Relaxed structures: VPt3

In VPt3, every Pt atom was replaced by Fe, Cu or Ir. Each began in the structure of VPt3, and the atoms and the lattice relaxed within its symmetry.

VPt3 (I4/mmm), spin-polarized, relaxed in r2SCAN (our DFT code):
{"group": "I4/mmm", "cell": {"a": 3.861, "c": 7.905}, "sites": [["Pt", "2b", 0, 0, 0.5], ["Pt", "4d", 0, 0.5, 0.25], ["V", "2a", 0, 0, 0]]}

VPt3 (I4/mmm), spin-polarized, relaxed in rev-vdW-DF2 (VASP):
{"group": "I4/mmm", "cell": {"a": 3.869, "c": 7.877}, "sites": [["Pt", "2b", 0, 0, 0.5], ["Pt", "4d", 0, 0.5, 0.25], ["V", "2a", 0, 0, 0]]}

VPt3 (I4/mmm), spin-polarized, relaxed in OFR2 (VASP):
{"group": "I4/mmm", "cell": {"a": 3.844, "c": 7.861}, "sites": [["Pt", "2b", 0, 0, 0.5], ["Pt", "4d", 0, 0.5, 0.25], ["V", "2a", 0, 0, 0]]}

VPt3 (I4/mmm), spin-polarized, relaxed in r2SCAN+rVV10 (our DFT code):
{"group": "I4/mmm", "cell": {"a": 3.847, "c": 7.875}, "sites": [["Pt", "2b", 0, 0, 0.5], ["Pt", "4d", 0, 0.5, 0.25], ["V", "2a", 0, 0, 0]]}

VPt3 (I4/mmm), spin-polarized, relaxed in HSE06 (our DFT code):
{"group": "I4/mmm", "cell": {"a": 3.881, "c": 7.896}, "sites": [["Pt", "2b", 0, 0, 0.5], ["Pt", "4d", 0, 0.5, 0.25], ["V", "2a", 0, 0, 0]]}

VFe3 (I4/mmm), spin-polarized, unstable to distortion according to a learned potential, relaxed in r2SCAN+rVV10 (our DFT code) (doubtful):
{"group": "I4/mmm", "cell": {"a": 3.442, "c": 8.137}, "sites": [["Fe", "2b", 0, 0, 0.5], ["Fe", "4d", 0, 0.5, 0.25], ["V", "2a", 0, 0, 0]]}

VCu3 (Fm-3m), relaxed in PBEsol (our DFT code):
{"group": "Fm-3m", "cell": {"a": 5.731}, "sites": [["Cu", "4b", 0, 0, 0.5], ["Cu", "8c", 0.25, 0.25, 0.25], ["V", "4a", 0, 0, 0]]}

VCu3 (Fm-3m), relaxed in rev-vdW-DF2 (VASP):
{"group": "Fm-3m", "cell": {"a": 5.788}, "sites": [["Cu", "4b", 0, 0, 0.5], ["Cu", "8c", 0.25, 0.25, 0.25], ["V", "4a", 0, 0, 0]]}

VCu3 (Fm-3m), relaxed in OFR2 (VASP):
{"group": "Fm-3m", "cell": {"a": 5.734}, "sites": [["Cu", "4b", 0, 0, 0.5], ["Cu", "8c", 0.25, 0.25, 0.25], ["V", "4a", 0, 0, 0]]}

VCu3 (Fm-3m), relaxed in r2SCAN+rVV10 (our DFT code):
{"group": "Fm-3m", "cell": {"a": 5.732}, "sites": [["Cu", "4b", 0, 0, 0.5], ["Cu", "8c", 0.25, 0.25, 0.25], ["V", "4a", 0, 0, 0]]}

VCu3 (Fm-3m), relaxed in HSE06 (our DFT code):
{"group": "Fm-3m", "cell": {"a": 5.788}, "sites": [["Cu", "4b", 0, 0, 0.5], ["Cu", "8c", 0.25, 0.25, 0.25], ["V", "4a", 0, 0, 0]]}

VCu3 (started in Fm-3m), relaxed in LDA (SIESTA):
{"group": "I4/mmm", "cell": {"a": 3.999, "c": 5.661}, "sites": [["Cu", "2b", 0, 0, 0.5], ["Cu", "4d", 0, 0.5, 0.25], ["V", "2a", 0, 0, 0]]}

VIr3 (I4/mmm), relaxed in r2SCAN (our DFT code):
{"group": "I4/mmm", "cell": {"a": 3.819, "c": 7.601}, "sites": [["Ir", "2b", 0, 0, 0.5], ["Ir", "4d", 0, 0.5, 0.25], ["V", "2a", 0, 0, 0]]}

VIr3 (I4/mmm), relaxed in r2SCAN+rVV10 (our DFT code):
{"group": "I4/mmm", "cell": {"a": 3.808, "c": 7.581}, "sites": [["Ir", "2b", 0, 0, 0.5], ["Ir", "4d", 0, 0.5, 0.25], ["V", "2a", 0, 0, 0]]}

VIr3 (I4/mmm), relaxed in HSE06 (our DFT code):
{"group": "I4/mmm", "cell": {"a": 3.801, "c": 7.557}, "sites": [["Ir", "2b", 0, 0, 0.5], ["Ir", "4d", 0, 0.5, 0.25], ["V", "2a", 0, 0, 0]]}

VIr3 (I4/mmm), relaxed in LDA (SIESTA):
{"group": "I4/mmm", "cell": {"a": 3.782, "c": 7.524}, "sites": [["Ir", "2b", 0, 0, 0.5], ["Ir", "4d", 0, 0.5, 0.25], ["V", "2a", 0, 0, 0]]}

VFe3 (I4/mmm), held on the lattice of VPt3, spin-polarized, relaxed in r2SCAN (our DFT code) (doubtful):
{"group": "I4/mmm", "cell": {"a": 3.861, "c": 7.904}, "sites": [["Fe", "2b", 0, 0, 0.5], ["Fe", "4d", 0, 0.5, 0.25], ["V", "2a", 0, 0, 0]]}

VFe3 (I4/mmm), held on the lattice of VPt3, spin-polarized, relaxed in PBEsol (our DFT code) (doubtful):
{"group": "I4/mmm", "cell": {"a": 3.84, "c": 7.814}, "sites": [["Fe", "2b", 0, 0, 0.5], ["Fe", "4d", 0, 0.5, 0.25], ["V", "2a", 0, 0, 0]]}

VFe3 (I4/mmm), held on the lattice of VPt3, spin-polarized, relaxed in r2SCAN+rVV10 (our DFT code) (doubtful):
{"group": "I4/mmm", "cell": {"a": 3.847, "c": 7.874}, "sites": [["Fe", "2b", 0, 0, 0.5], ["Fe", "4d", 0, 0.5, 0.25], ["V", "2a", 0, 0, 0]]}

VFe3 (I4/mmm), held on the lattice of VPt3, spin-polarized, relaxed in LDA (SIESTA) (doubtful):
{"group": "I4/mmm", "cell": {"a": 3.816, "c": 7.76}, "sites": [["Fe", "2b", 0, 0, 0.5], ["Fe", "4d", 0, 0.5, 0.25], ["V", "2a", 0, 0, 0]]}
